Relaxed structures: Hg3S2Se

In Hg3S2Se, one Hg atom in 18 (next to 3 S and 1 Se) was replaced by Ga or In. All runs used one cell of 36 atoms, in which the atoms and the lattice relaxed.

Hg3S2Se (Cm), relaxed in r2SCAN (our DFT code):
{"group": "Cm", "cell": {"a": 7.355, "b": 12.76, "c": 6.954, "beta": 90.0}, "sites": [["Hg", "2a", 0.1764, 0, 0.9992], ["Hg", "2a", 0.3235, 0.5, 0.499], ["Hg", "4b", 0.162, 0.3286, 0.0174], ["Hg", "4b", 0.3381, 0.1715, 0.5174], ["S", "4b", 0.1651, 0.3315, 0.3872], ["S", "4b", 0.3349, 0.1685, 0.8873], ["Se", "2a", 0.1704, 0, 0.3854], ["Se", "2a", 0.3297, 0.5, 0.8853]]}

Hg3S2Se (Cm), relaxed in PBEsol (our DFT code):
{"group": "Cm", "cell": {"a": 7.296, "b": 12.646, "c": 6.889, "beta": 90.0}, "sites": [["Hg", "2a", 0.1774, 0, 0.9994], ["Hg", "2a", 0.3225, 0.5, 0.4993], ["Hg", "4b", 0.1621, 0.3284, 0.017], ["Hg", "4b", 0.3379, 0.1716, 0.5171], ["S", "4b", 0.1647, 0.3315, 0.3872], ["S", "4b", 0.3353, 0.1685, 0.8873], ["Se", "2a", 0.1697, 0, 0.3859], ["Se", "2a", 0.3303, 0.5, 0.8858]]}

Hg3S2Se (Cm), relaxed in SOGGA11 (VASP):
{"group": "Cm", "cell": {"a": 7.599, "b": 13.154, "c": 7.209, "beta": 90.0}, "sites": [["Hg", "2a", 0.1766, 0, 0.4963], ["Hg", "2a", 0.3233, 0.5, 0.9966], ["Hg", "4b", 0.1626, 0.3293, 0.4845], ["Hg", "4b", 0.3375, 0.1707, 0.9844], ["S", "4b", 0.1651, 0.3319, 0.1135], ["S", "4b", 0.3348, 0.1681, 0.6135], ["Se", "2a", 0.1683, 0, 0.1137], ["Se", "2a", 0.3318, 0.5, 0.614]]}

Hg3S2Se (started in Cm), relaxed in HSE06 (our DFT code):
{"group": "Cmc2_1", "cell": {"a": 12.748, "b": 7.356, "c": 6.929}, "sites": [["Hg", "4a", 0, 0.3232, 0.499], ["Hg", "8b", 0.1713, 0.1624, 0.0162], ["S", "8b", 0.1684, 0.1648, 0.388], ["Se", "4a", 0, 0.3305, 0.8864]]}

Ga substituting for Hg (next to 3 S and 1 Se) in Hg3S2Se (Cm), 1 in 18, relaxed in r2SCAN (our DFT code):
36
Lattice="0.0035 -7.367 -6.8873 -6.3966 3.6904 -6.8914 6.3851 3.6798 -6.8866" pbc="T T T"
Se 0.012 -1.255 -18.042
Hg 0.004 1.255 -17.194
S 2.145 -2.464 -14.577
S -2.138 -2.45 -14.522
Se 0.002 1.215 -14.516
Hg -0.01 6.062 -13.851
Hg 0.03 -1.345 -13.727
Hg -4.226 -1.228 -13.726
Hg -2.168 2.504 -13.729
Hg 2.204 2.506 -13.707
Hg 4.119 -1.198 -13.59
S -2.137 -4.897 -11.131
S -4.249 -1.214 -11.133
S -2.161 2.479 -11.134
S 2.15 2.459 -11.131
S 2.171 -4.678 -10.972
Se 0.159 -1.342 -10.996
S 4.052 -1.34 -10.969
Hg -4.218 1.204 -10.268
Hg 0.003 1.34 -10.325
Hg 2.202 4.87 -10.281
Hg -2.223 -2.519 -10.221
Ga 2.182 -2.486 -10.2
Hg 4.173 1.208 -10.205
Hg -2.138 4.893 -10.21
S 2.16 -2.477 -7.876
S -4.245 1.223 -7.694
Se -0.055 -6.094 -7.629
S -2.146 -2.493 -7.642
S 4.195 1.231 -7.629
Se 0.033 1.274 -7.64
Hg -0.002 -1.288 -6.958
Hg -2.2 2.478 -6.82
Hg 2.193 2.558 -6.709
Se -0.012 -1.244 -4.255
Hg -0.011 1.316 -3.423

Ga substituting for Hg (next to 3 S and 1 Se) in Hg3S2Se (Cm), 1 in 18, relaxed in PBEsol (our DFT code):
36
Lattice="0.0014 -7.3147 -6.8025 -6.3483 3.6638 -6.808 6.3371 3.6558 -6.8021" pbc="T T T"
Se 0.004 -1.24 -17.795
Hg -0.011 1.271 -17.011
S 2.125 -2.446 -14.391
S -2.122 -2.436 -14.342
Se 0 1.209 -14.342
Hg -0.008 6.018 -13.663
Hg 0.023 -1.328 -13.563
Hg -4.187 -1.212 -13.555
Hg -2.157 2.487 -13.558
Hg 2.181 2.485 -13.536
Hg 4.101 -1.196 -13.447
S -2.123 -4.86 -10.979
S -4.22 -1.204 -10.985
S 2.134 2.443 -10.978
S -2.144 2.462 -10.987
Se 0.137 -1.318 -10.855
S 2.149 -4.666 -10.844
S 4.038 -1.314 -10.842
Hg 0.001 1.324 -10.218
Hg 2.184 4.838 -10.165
Hg -2.202 -2.491 -10.109
Ga 2.166 -2.468 -10.08
Hg -4.176 1.192 -10.147
Hg 4.147 1.19 -10.099
Hg -2.148 4.859 -10.103
S 2.142 -2.458 -7.746
S -4.213 1.212 -7.589
Se -0.045 -6.058 -7.54
S -2.133 -2.476 -7.543
S 4.171 1.223 -7.535
Se 0.027 1.26 -7.545
Hg -0.006 -1.285 -6.864
Hg -2.185 2.465 -6.734
Hg 2.176 2.531 -6.648
Se -0.006 -1.235 -4.185
Hg -0.001 1.311 -3.408

Ga substituting for Hg (next to 3 S and 1 Se) in Hg3S2Se (Cm), 1 in 18, relaxed in SOGGA11 (VASP):
36
Lattice="-0.0041 -7.5896 -7.1923 -6.5841 3.8017 -7.2035 6.5652 3.7956 -7.1893" pbc="T T T"
Se -0.018 -1.276 -18.833
Hg -0.011 1.287 -17.905
S -2.194 -2.533 -15.177
S 2.175 -2.529 -15.217
Se -0.014 1.254 -15.173
Hg -0.006 6.26 -14.389
Hg 0.019 -1.358 -14.266
Hg -4.343 -1.312 -14.298
Hg -2.192 2.625 -14.301
Hg 2.231 2.592 -14.286
Hg 4.244 -1.277 -14.213
S -2.221 -5.042 -11.629
S -4.38 -1.256 -11.635
S 2.195 2.547 -11.627
S -2.216 2.56 -11.634
S 2.206 -4.798 -11.496
Se 0.176 -1.383 -11.466
S 4.142 -1.383 -11.495
Ga 2.251 -2.568 -10.678
Hg -4.381 1.266 -10.747
Hg 4.308 1.296 -10.653
Hg 0.014 1.381 -10.713
Hg 2.232 5.035 -10.706
Hg -2.267 -2.595 -10.639
Hg -2.21 5.061 -10.632
S 2.233 -2.559 -8.301
S -4.38 1.26 -8.064
Se -0.039 -6.293 -7.996
S -2.232 -2.576 -7.997
Se 0.021 1.305 -7.988
S 4.333 1.284 -7.999
Hg 0.004 -1.352 -7.41
Hg -2.276 2.541 -7.094
Hg 2.248 2.642 -7.023
Se -0.016 -1.275 -4.531
Hg -0.064 1.31 -3.538

Ga substituting for Hg (next to 3 S and 1 Se) in Hg3S2Se (Cm), 1 in 18, relaxed in HSE06 (our DFT code):
36
Lattice="0.0027 -7.3373 -6.9405 -6.3678 3.6753 -6.945 6.3567 3.6658 -6.9399" pbc="T T T"
Se 0.002 -1.245 -18.186
Hg 0.008 1.256 -17.315
S 2.133 -2.455 -14.693
S -2.126 -2.442 -14.652
Se -0.003 1.217 -14.65
Hg -0.008 6.038 -13.926
Hg 0.029 -1.325 -13.818
Hg -4.197 -1.212 -13.813
Hg -2.168 2.494 -13.814
Hg 2.188 2.488 -13.791
Hg 4.121 -1.206 -13.701
S -2.134 -4.875 -11.225
S -4.229 -1.203 -11.233
S -2.153 2.468 -11.234
S 2.14 2.453 -11.225
S 2.154 -4.671 -11.085
Se 0.149 -1.328 -11.102
S 4.043 -1.324 -11.084
Hg 0.004 1.34 -10.384
Hg -2.214 -2.506 -10.284
Ga 2.176 -2.477 -10.296
Hg -4.196 1.201 -10.314
Hg 4.16 1.214 -10.273
Hg -2.134 4.87 -10.274
Hg 2.181 4.857 -10.332
S 2.15 -2.466 -7.959
S -4.225 1.214 -7.755
Se -0.037 -6.076 -7.709
S -2.14 -2.485 -7.717
S 4.183 1.225 -7.707
Se 0.025 1.26 -7.717
Hg -0.001 -1.294 -6.992
Hg -2.188 2.472 -6.85
Hg 2.176 2.535 -6.764
Se -0.003 -1.242 -4.305
Hg -0.023 1.302 -3.436

In substituting for Hg (next to 3 S and 1 Se) in Hg3S2Se (Cm), 1 in 18, relaxed in r2SCAN (our DFT code):
36
Lattice="0.0014 -7.4046 -6.9145 -6.4208 3.7049 -6.916 6.4165 3.7008 -6.9142" pbc="T T T"
Se 0.01 -1.263 -18.079
Hg 0.028 1.272 -17.278
S -2.154 -2.476 -14.59
S 2.161 -2.48 -14.598
Se 0.011 1.244 -14.589
Hg 0.011 -1.324 -13.863
Hg 0.001 6.081 -13.86
Hg -4.227 -1.247 -13.741
Hg 4.2 -1.201 -13.741
Hg -2.158 2.518 -13.742
Hg 2.209 2.518 -13.729
S -4.263 -1.214 -11.158
S -2.171 2.48 -11.158
S -2.16 -4.926 -11.148
S 2.168 -4.858 -11.097
Se 0.022 -1.269 -11.112
S 4.202 -1.26 -11.096
S 2.165 2.483 -11.147
Hg 0.005 1.374 -10.36
Hg -2.257 -2.538 -10.252
In 2.179 -2.491 -10.274
Hg -4.215 1.198 -10.259
Hg 4.217 1.244 -10.258
Hg -2.151 4.89 -10.259
Hg 2.204 4.901 -10.284
S 2.165 -2.484 -7.761
Se -0.017 -6.152 -7.675
S -2.163 -2.487 -7.673
S -4.258 1.223 -7.689
S 4.246 1.225 -7.674
Se 0 1.272 -7.674
Hg -0.025 -1.286 -6.945
Hg -2.22 2.505 -6.815
Hg 2.202 2.516 -6.83
Se 0.013 -1.262 -4.251
Hg -0.034 1.292 -3.45

In substituting for Hg (next to 3 S and 1 Se) in Hg3S2Se (Cm), 1 in 18, relaxed in PBEsol (our DFT code):
36
Lattice="0.0008 -7.3443 -6.8463 -6.3653 3.674 -6.8476 6.3618 3.6712 -6.846" pbc="T T T"
Se 0.008 -1.249 -17.897
Hg 0.026 1.27 -17.111
S 2.142 -2.461 -14.457
S -2.133 -2.46 -14.444
Se 0.01 1.231 -14.444
Hg 0.012 -1.317 -13.72
Hg 0.004 6.029 -13.723
Hg -4.187 -1.235 -13.606
Hg 4.162 -1.194 -13.603
Hg -2.144 2.501 -13.606
Hg 2.19 2.495 -13.598
S -2.143 -4.885 -11.038
S 2.148 -4.836 -10.992
S -4.226 -1.204 -11.044
Se 0.008 -1.247 -11.002
S 4.182 -1.237 -10.991
S -2.15 2.462 -11.044
S 2.146 2.465 -11.037
Hg 0.007 1.363 -10.261
Hg -2.233 -2.515 -10.155
In 2.163 -2.471 -10.171
Hg -4.178 1.189 -10.169
Hg 4.177 1.229 -10.159
Hg -2.139 4.851 -10.158
Hg 2.186 4.862 -10.188
S 2.147 -2.465 -7.659
Se -0.016 -6.104 -7.599
S -2.146 -2.47 -7.598
S -4.221 1.211 -7.616
S 4.211 1.217 -7.598
Se 0.003 1.257 -7.597
Hg -0.025 -1.284 -6.875
Hg -2.199 2.48 -6.752
Hg 2.184 2.498 -6.759
Se 0.01 -1.247 -4.203
Hg -0.032 1.29 -3.421

In substituting for Hg (next to 3 S and 1 Se) in Hg3S2Se (Cm), 1 in 18, relaxed in SOGGA11 (VASP):
36
Lattice="-0.0007 -7.6235 -7.2396 -6.6043 3.8146 -7.2433 6.5978 3.8117 -7.2389" pbc="T T T"
Se -0.002 -1.288 -18.946
Hg 0.031 1.295 -18.036
S -2.207 -2.552 -15.295
S 2.207 -2.549 -15.313
Se -0.003 1.274 -15.293
Hg 0.013 -1.355 -14.458
Hg 0.009 6.278 -14.464
Hg -4.348 -1.307 -14.37
Hg 4.311 -1.253 -14.387
Hg -2.205 2.614 -14.372
Hg 2.251 2.587 -14.372
S -2.225 -5.068 -11.698
S -4.386 -1.262 -11.701
S -2.217 2.562 -11.701
S 2.215 2.56 -11.698
S 2.218 -4.976 -11.639
Se 0.058 -1.319 -11.646
S 4.299 -1.31 -11.638
Hg -4.352 1.246 -10.761
Hg 0.015 1.4 -10.803
Hg 2.252 5.055 -10.769
Hg -2.291 -2.607 -10.723
In 2.254 -2.572 -10.74
Hg 4.323 1.288 -10.72
Hg -2.204 5.049 -10.715
S 2.219 -2.556 -8.172
Se -0.015 -6.333 -8.056
S -2.228 -2.566 -8.061
S -4.386 1.26 -8.088
Se 0.007 1.296 -8.059
S 4.373 1.273 -8.057
Hg -0.045 -1.322 -7.235
Hg -2.27 2.559 -7.131
Hg 2.254 2.604 -7.148
Se -0.005 -1.285 -4.472
Hg -0.056 1.334 -3.561

In substituting for Hg (next to 3 S and 1 Se) in Hg3S2Se (Cm), 1 in 18, relaxed in HSE06 (our DFT code):
36
Lattice="0.0008 -7.3717 -6.9694 -6.3896 3.6878 -6.9707 6.3853 3.6844 -6.9686" pbc="T T T"
Se 0.002 -1.252 -18.237
Hg 0.032 1.268 -17.393
S -2.142 -2.467 -14.721
S 2.148 -2.471 -14.735
Se 0.003 1.237 -14.722
Hg 0.013 -1.317 -13.945
Hg 0.001 6.061 -13.949
Hg -4.203 -1.238 -13.832
Hg 4.177 -1.203 -13.831
Hg -2.154 2.51 -13.833
Hg 2.191 2.498 -13.826
S -2.149 -4.9 -11.254
S -4.24 -1.208 -11.262
S -2.159 2.469 -11.262
S 2.152 2.47 -11.253
S 2.154 -4.838 -11.204
Se 0.026 -1.264 -11.218
S 4.182 -1.25 -11.203
In 2.175 -2.482 -10.35
Hg 0.006 1.363 -10.422
Hg 2.188 4.882 -10.356
Hg -2.24 -2.524 -10.317
Hg -4.197 1.195 -10.323
Hg 4.197 1.245 -10.32
Hg -2.141 4.866 -10.319
Se -0.014 -6.12 -7.754
S -2.154 -2.481 -7.751
S 2.154 -2.474 -7.84
S -4.238 1.216 -7.764
S 4.226 1.221 -7.751
Se 0.005 1.26 -7.753
Hg -0.027 -1.287 -6.984
Hg -2.201 2.488 -6.857
Hg 2.189 2.508 -6.863
Se 0.012 -1.255 -4.304
Hg -0.04 1.283 -3.456
